Relaxed structures: YAgS2

Films of YAgS2 with (100) faces were cut to different thicknesses. Each has the bulk's composition, and bare surfaces. Indices refer to the conventional cell of the ordered crystal (P2/m). The in-plane lattice was held at the bulk's, and all atoms relaxed.

YAgS2 (P2/m), relaxed in HSE06:
{"group": "P2/m", "cell": {"a": 6.706, "b": 4.028, "c": 6.964, "beta": 91.58}, "sites": [["Ag", "2m", 0.4186, 0, 0.7086], ["S", "2m", 0.2149, 0, 0.34], ["S", "2n", 0.2198, 0.5, 0.8403], ["Y", "1a", 0, 0, 0], ["Y", "1f", 0, 0.5, 0.5]]}

The (100) surface of YAgS2 (P2/m), 6.5 Å film, relaxed in HSE06:
8
Lattice="4.0276 0 0 0 6.9655 0 0 0 18.1544" pbc="T T F"
Ag 0 2.26 6.693
S 2.014 0.984 7.539
S 0 4.561 7.634
Y 2.014 3.354 9.077
Y 0 6.837 9.077
S 0 2.147 10.52
S 2.014 5.724 10.616
Ag 0 4.449 11.461

The (100) surface of YAgS2 (P2/m), 6.5 Å film, relaxed in PBEsol:
8
Lattice="3.9969 0 0 0 6.8875 0 0 0 18.1544" pbc="T T F"
Ag 0 2.221 6.864
S 1.998 0.946 7.525
S 0 4.525 7.624
Y 1.998 3.317 9.077
Y 0 6.76 9.077
S 0 2.108 10.531
S 1.998 5.687 10.63
Ag 0 4.412 11.291

The (100) surface of YAgS2 (P2/m), 6.5 Å film, relaxed in r2SCAN:
8
Lattice="4.0286 0 0 0 6.9591 0 0 0 18.1544" pbc="T T F"
Ag 0 2.254 6.743
S 2.014 0.973 7.526
S 0 4.562 7.622
Y 2.014 3.351 9.077
Y 0 6.831 9.077
S 0 2.14 10.533
S 2.014 5.729 10.629
Ag 0 4.448 11.411

The (100) surface of YAgS2 (P2/m), 13.0 Å film, relaxed in HSE06:
16
Lattice="4.0276 0 0 0 6.9655 0 0 0 24.6357" pbc="T T F"
Ag 0 2.301 6.597
S 2.014 1.053 7.452
S 0 4.61 7.523
Y 2.014 3.454 8.978
Y 0 6.871 8.978
S 0 2.248 10.405
S 2.014 5.758 10.464
Ag 0 4.761 11.777
Ag 0 1.819 12.859
S 2.014 0.821 14.172
S 0 4.332 14.23
Y 2.014 3.125 15.658
Y 0 6.674 15.658
S 0 1.97 17.112
S 2.014 5.527 17.184
Ag 0 4.278 18.039

The (100) surface of YAgS2 (P2/m), 13.0 Å film, relaxed in PBEsol:
16
Lattice="3.9969 0 0 0 6.8875 0 0 0 24.6357" pbc="T T F"
Ag 0 2.224 6.892
S 1.998 0.968 7.544
S 0 4.537 7.617
Y 1.998 3.387 9.086
Y 0 6.746 9.086
S 0 2.171 10.509
S 1.998 5.676 10.579
Ag 0 4.579 11.667
Ag 0 1.927 12.969
S 1.998 0.83 14.057
S 0 4.335 14.126
Y 1.998 3.118 15.55
Y 0 6.647 15.55
S 0 1.969 17.018
S 1.998 5.538 17.092
Ag 0 4.282 17.744

The (100) surface of YAgS2 (P2/m), 13.0 Å film, relaxed in r2SCAN:
16
Lattice="4.0286 0 0 0 6.9591 0 0 0 24.6357" pbc="T T F"
Ag 0 2.284 6.668
S 2.014 1.026 7.456
S 0 4.604 7.523
Y 2.014 3.443 8.986
Y 0 6.85 9
S 0 2.235 10.421
S 2.014 5.743 10.497
Ag 0 4.721 11.763
Ag 0 1.853 12.873
S 2.014 0.83 14.138
S 0 4.338 14.214
Y 2.014 3.13 15.65
Y 0 6.682 15.636
S 0 1.97 17.113
S 2.014 5.547 17.18
Ag 0 4.29 17.968

The (100) surface of YAgS2 (P2/m), 19.4 Å film, relaxed in HSE06:
24
Lattice="4.0276 0 0 0 6.9655 0 0 0 31.1169" pbc="T T F"
Ag 0 2.308 6.482
S 2.014 1.06 7.337
S 0 4.618 7.406
Y 2.014 3.463 8.861
Y 0 6.877 8.863
S 0 2.257 10.289
S 2.014 5.765 10.349
Ag 0 4.747 11.655
Ag 0 1.806 12.735
S 2.014 0.896 14.085
S 0 4.381 14.119
Y 2.014 3.225 15.558
Y 0 6.708 15.558
S 0 2.07 16.998
S 2.014 5.554 17.032
Ag 0 4.645 18.382
Ag 0 1.703 19.462
S 2.014 0.685 20.768
S 0 4.194 20.827
Y 2.014 2.988 22.256
Y 0 6.539 22.254
S 0 1.833 23.711
S 2.014 5.391 23.78
Ag 0 4.143 24.635

The (100) surface of YAgS2 (P2/m), 19.4 Å film, relaxed in PBEsol:
24
Lattice="3.9969 0 0 0 6.8875 0 0 0 31.1169" pbc="T T F"
Ag 0 2.203 6.889
S 1.998 0.947 7.541
S 0 4.517 7.614
Y 1.998 3.367 9.084
Y 0 6.725 9.082
S 0 2.15 10.508
S 1.998 5.657 10.576
Ag 0 4.544 11.651
Ag 0 1.916 12.97
S 1.998 0.864 14.083
S 0 4.344 14.118
Y 1.998 3.189 15.558
Y 0 6.633 15.558
S 0 2.034 16.999
S 1.998 5.514 17.034
Ag 0 4.462 18.146
Ag 0 1.834 19.465
S 1.998 0.722 20.541
S 0 4.228 20.609
Y 1.998 3.012 22.033
Y 0 6.541 22.035
S 0 1.862 23.503
S 1.998 5.431 23.576
Ag 0 4.176 24.228

The (100) surface of YAgS2 (P2/m), 19.4 Å film, relaxed in r2SCAN:
24
Lattice="4.0286 0 0 0 6.9591 0 0 0 31.1169" pbc="T T F"
Ag 0 2.28 6.569
S 2.014 1.023 7.357
S 0 4.601 7.421
Y 2.014 3.442 8.885
Y 0 6.846 8.901
S 0 2.234 10.322
S 2.014 5.74 10.398
Ag 0 4.687 11.653
Ag 0 1.837 12.769
S 2.014 0.89 14.07
S 0 4.38 14.115
Y 2.014 3.222 15.558
Y 0 6.702 15.558
S 0 2.065 17.002
S 2.014 5.555 17.047
Ag 0 4.608 18.348
Ag 0 1.757 19.464
S 2.014 0.705 20.719
S 0 4.211 20.795
Y 2.014 3.003 22.232
Y 0 6.557 22.216
S 0 1.844 23.696
S 2.014 5.422 23.76
Ag 0 4.165 24.548
